Relaxed structures: InGaP2

In InGaP2, every In atom was replaced by Al or Y. Each began in the structure of InGaP2, and the atoms and the lattice relaxed within its symmetry.

YGaP2 (P-4m2), held on the lattice of InGaP2, relaxed in PBE (VASP):
{"group": "P-4m2", "cell": {"a": 4.042, "c": 5.763}, "sites": [["Ga", "1a", 0, 0, 0], ["P", "2g", 0, 0.5, 0.7875], ["Y", "1c", 0.5, 0.5, 0.5]]}
